Relaxed structures: ScNb3C2P2

A uniaxial stress strained ScNb3C2P2 along [1-100]. Positive strain is tensile. The atoms and the rest of the lattice relaxed, so that the only stress is the imposed one.

ScNb3C2P2 (P3m1), relaxed in HISS:
{"group": "P3m1", "cell": {"a": 3.274, "c": 11.754}, "sites": [["C", "1c", "2/3", "1/3", 0.4021], ["C", "1c", "2/3", "1/3", 0.8933], ["Nb", "1a", 0, 0, 0.3037], ["Nb", "1b", "1/3", "2/3", 0.4998], ["Nb", "1b", "1/3", "2/3", 0.7912], ["P", "1a", 0, 0, 0.6471], ["P", "1b", "1/3", "2/3", 0.1612], ["Sc", "1a", 0, 0, 0]]}

ScNb3C2P2 (P3m1), -0.5% uniaxial strain along [1-100], relaxed in r2SCAN:
{"group": "Cm", "cell": {"a": 5.694, "b": 3.307, "c": 11.848, "beta": 90.0}, "sites": [["C", "2a", 0.1667, 0.5, 0.5977], ["C", "2a", 0.1667, 0.5, 0.1067], ["Nb", "2a", 0, 0, 0.6968], ["Nb", "2a", 0.3332, 0, 0.4998], ["Nb", "2a", 0.3333, 0, 0.2082], ["P", "2a", 0.3341, 0, 0.8396], ["P", "2a", 0.4992, 0.5, 0.3528], ["Sc", "2a", 0.0001, 0, 0.9998]]}

ScNb3C2P2 (P3m1), -0.5% uniaxial strain along [1-100], relaxed in PBEsol:
{"group": "Cm", "cell": {"a": 5.625, "b": 3.267, "c": 11.827, "beta": 90.0}, "sites": [["C", "2a", 0.1667, 0.5, 0.5979], ["C", "2a", 0.1667, 0.5, 0.1065], ["Nb", "2a", 0.0001, 0, 0.6966], ["Nb", "2a", 0.3331, 0, 0.4996], ["Nb", "2a", 0.3331, 0, 0.2076], ["P", "2a", 0.3343, 0, 0.8405], ["P", "2a", 0.4991, 0.5, 0.3528], ["Sc", "2a", 0.0002, 0, 0]]}

ScNb3C2P2 (P3m1), -0.5% uniaxial strain along [1-100], relaxed in HSE06:
{"group": "Cm", "cell": {"a": 5.65, "b": 3.283, "c": 11.82, "beta": 90.0}, "sites": [["C", "2a", 0.1667, 0.5, 0.5978], ["C", "2a", 0.1668, 0.5, 0.1068], ["Nb", "2a", 0.3332, 0, 0.2085], ["Nb", "2a", 0.3332, 0, 0.5001], ["Nb", "2a", 0.5, 0.5, 0.6962], ["P", "2a", 0.3343, 0, 0.839], ["P", "2a", 0.4991, 0.5, 0.353], ["Sc", "2a", 0.0001, 0, 0.0002]]}

ScNb3C2P2 (P3m1), -0.5% uniaxial strain along [1-100], relaxed in HISS:
{"group": "Cm", "cell": {"a": 5.643, "b": 3.279, "c": 11.769, "beta": 90.0}, "sites": [["C", "2a", 0.1667, 0.5, 0.4021], ["C", "2a", 0.1668, 0.5, 0.8933], ["Nb", "2a", 0.3332, 0, 0.4998], ["Nb", "2a", 0.3333, 0, 0.7913], ["Nb", "2a", 0.4999, 0.5, 0.3037], ["P", "2a", 0.3343, 0, 0.1612], ["P", "2a", 0.4991, 0.5, 0.6471], ["Sc", "2a", 0.0001, 0, 0]]}

ScNb3C2P2 (P3m1), +0.5% uniaxial strain along [1-100], relaxed in r2SCAN:
{"group": "Cm", "cell": {"a": 5.751, "b": 3.3, "c": 11.815, "beta": 90.0}, "sites": [["C", "2a", 0.3333, 0, 0.4023], ["C", "2a", 0.3334, 0, 0.8933], ["Nb", "2a", 0, 0, 0.3032], ["Nb", "2a", 0.1665, 0.5, 0.5001], ["Nb", "2a", 0.1666, 0.5, 0.7917], ["P", "2a", 0.1674, 0.5, 0.1604], ["P", "2a", 0.4992, 0.5, 0.6472], ["Sc", "2a", 0.0001, 0, 0.0003]]}

ScNb3C2P2 (P3m1), +0.5% uniaxial strain along [1-100], relaxed in PBEsol:
{"group": "Cm", "cell": {"a": 5.681, "b": 3.26, "c": 11.792, "beta": 90.0}, "sites": [["C", "2a", 0.3333, 0, 0.5979], ["C", "2a", 0.3334, 0, 0.1066], ["Nb", "2a", 0.0001, 0, 0.6965], ["Nb", "2a", 0.1665, 0.5, 0.4997], ["Nb", "2a", 0.1665, 0.5, 0.2076], ["P", "2a", 0.1676, 0.5, 0.8405], ["P", "2a", 0.4991, 0.5, 0.3528], ["Sc", "2a", 0.0002, 0, 0.9999]]}

ScNb3C2P2 (P3m1), +0.5% uniaxial strain along [1-100], relaxed in HSE06:
{"group": "Cm", "cell": {"a": 5.707, "b": 3.274, "c": 11.79, "beta": 90.0}, "sites": [["C", "2a", 0.3333, 0, 0.5977], ["C", "2a", 0.3335, 0, 0.1068], ["Nb", "2a", 0.1665, 0.5, 0.2085], ["Nb", "2a", 0.1665, 0.5, 0.5002], ["Nb", "2a", 0.5, 0.5, 0.6962], ["P", "2a", 0.1676, 0.5, 0.839], ["P", "2a", 0.4991, 0.5, 0.353], ["Sc", "2a", 0.0001, 0, 0.0001]]}

ScNb3C2P2 (P3m1), +0.5% uniaxial strain along [1-100], relaxed in HISS:
{"group": "Cm", "cell": {"a": 5.7, "b": 3.27, "c": 11.739, "beta": 90.0}, "sites": [["C", "2a", 0.3333, 0, 0.4021], ["C", "2a", 0.3334, 0, 0.8933], ["Nb", "2a", 0.1666, 0.5, 0.4997], ["Nb", "2a", 0.1667, 0.5, 0.7912], ["Nb", "2a", 0.4999, 0.5, 0.3037], ["P", "2a", 0.1676, 0.5, 0.1613], ["P", "2a", 0.4991, 0.5, 0.6471], ["Sc", "2a", 0.0001, 0, 0.0001]]}

ScNb3C2P2 (P3m1), +1% uniaxial strain along [1-100], relaxed in r2SCAN:
{"group": "Cm", "cell": {"a": 5.779, "b": 3.297, "c": 11.798, "beta": 90.0}, "sites": [["C", "2a", 0.3333, 0, 0.4023], ["C", "2a", 0.3334, 0, 0.8932], ["Nb", "2a", 0.1664, 0.5, 0.5], ["Nb", "2a", 0.1667, 0.5, 0.7917], ["Nb", "2a", 0.5, 0.5, 0.3032], ["P", "2a", 0.1682, 0.5, 0.1604], ["P", "2a", 0.4985, 0.5, 0.6473], ["Sc", "2a", 0.0002, 0, 0.0003]]}

ScNb3C2P2 (P3m1), +1% uniaxial strain along [1-100], relaxed in PBEsol:
{"group": "Cm", "cell": {"a": 5.71, "b": 3.257, "c": 11.775, "beta": 90.01}, "sites": [["C", "2a", 0.3333, 0, 0.5979], ["C", "2a", 0.3335, 0, 0.1066], ["Nb", "2a", 0.0002, 0, 0.6965], ["Nb", "2a", 0.1663, 0.5, 0.4997], ["Nb", "2a", 0.1663, 0.5, 0.2077], ["P", "2a", 0.1684, 0.5, 0.8405], ["P", "2a", 0.4982, 0.5, 0.3527], ["Sc", "2a", 0.0003, 0, 0.9999]]}

ScNb3C2P2 (P3m1), +1% uniaxial strain along [1-100], relaxed in HSE06:
{"group": "Cm", "cell": {"a": 5.735, "b": 3.269, "c": 11.774, "beta": 90.0}, "sites": [["C", "2a", 0.3334, 0, 0.5977], ["C", "2a", 0.3336, 0, 0.1068], ["Nb", "2a", 0.1665, 0.5, 0.5002], ["Nb", "2a", 0.1665, 0.5, 0.2086], ["Nb", "2a", 0.4999, 0.5, 0.6962], ["P", "2a", 0.1685, 0.5, 0.839], ["P", "2a", 0.4982, 0.5, 0.353], ["Sc", "2a", 0.0002, 0, 0]]}

ScNb3C2P2 (P3m1), +1% uniaxial strain along [1-100], relaxed in HISS:
{"group": "Cm", "cell": {"a": 5.728, "b": 3.266, "c": 11.724, "beta": 90.0}, "sites": [["C", "2a", 0.3334, 0, 0.4021], ["C", "2a", 0.3335, 0, 0.8932], ["Nb", "2a", 0.1666, 0.5, 0.4997], ["Nb", "2a", 0.1668, 0.5, 0.7912], ["Nb", "2a", 0.4998, 0.5, 0.3037], ["P", "2a", 0.1684, 0.5, 0.1613], ["P", "2a", 0.4983, 0.5, 0.6471], ["Sc", "2a", 0.0001, 0, 0.0002]]}

ScNb3C2P2 (P3m1), +1% uniaxial strain along [1-100], other dimensions held, relaxed in r2SCAN:
{"group": "Cm", "cell": {"a": 5.779, "b": 3.304, "c": 11.831, "beta": 90.0}, "sites": [["C", "2a", 0.3333, 0, 0.5976], ["C", "2a", 0.3334, 0, 0.1069], ["Nb", "2a", 0.1665, 0.5, 0.5], ["Nb", "2a", 0.1667, 0.5, 0.2083], ["Nb", "2a", 0.5, 0.5, 0.6966], ["P", "2a", 0.1679, 0.5, 0.8393], ["P", "2a", 0.4988, 0.5, 0.3528], ["Sc", "2a", 0.0001, 0, 0.9998]]}

ScNb3C2P2 (P3m1), +1% uniaxial strain along [1-100], other dimensions held, relaxed in PBEsol:
{"group": "Cm", "cell": {"a": 5.71, "b": 3.264, "c": 11.809, "beta": 90.0}, "sites": [["C", "2a", "1/3", 0, 0.5978], ["C", "2a", 0.3335, 0, 0.1068], ["Nb", "2a", 0.0002, 0, 0.6963], ["Nb", "2a", 0.1664, 0.5, 0.4998], ["Nb", "2a", 0.1664, 0.5, 0.2077], ["P", "2a", 0.1681, 0.5, 0.8402], ["P", "2a", 0.4986, 0.5, 0.3528], ["Sc", "2a", 0.0003, 0, 0]]}

ScNb3C2P2 (P3m1), +1% uniaxial strain along [1-100], other dimensions held, relaxed in HSE06:
{"group": "Cm", "cell": {"a": 5.735, "b": 3.278, "c": 11.805, "beta": 90.0}, "sites": [["C", "2a", 0.3334, 0, 0.5977], ["C", "2a", 0.3335, 0, 0.107], ["Nb", "2a", 0.1665, 0.5, 0.5002], ["Nb", "2a", 0.1665, 0.5, 0.2086], ["Nb", "2a", 0.4999, 0.5, 0.696], ["P", "2a", 0.168, 0.5, 0.8387], ["P", "2a", 0.4986, 0.5, 0.353], ["Sc", "2a", 0.0001, 0, 0.0002]]}

ScNb3C2P2 (P3m1), +1% uniaxial strain along [1-100], other dimensions held, relaxed in HISS:
{"group": "Cm", "cell": {"a": 5.728, "b": 3.274, "c": 11.754, "beta": 90.0}, "sites": [["C", "2a", 0.3334, 0, 0.5978], ["C", "2a", 0.3335, 0, 0.1069], ["Nb", "2a", 0.1666, 0.5, 0.5004], ["Nb", "2a", 0.1668, 0.5, 0.2089], ["Nb", "2a", 0.4998, 0.5, 0.6962], ["P", "2a", 0.168, 0.5, 0.8385], ["P", "2a", 0.4987, 0.5, 0.3529], ["Sc", "2a", 0.0001, 0, 0]]}
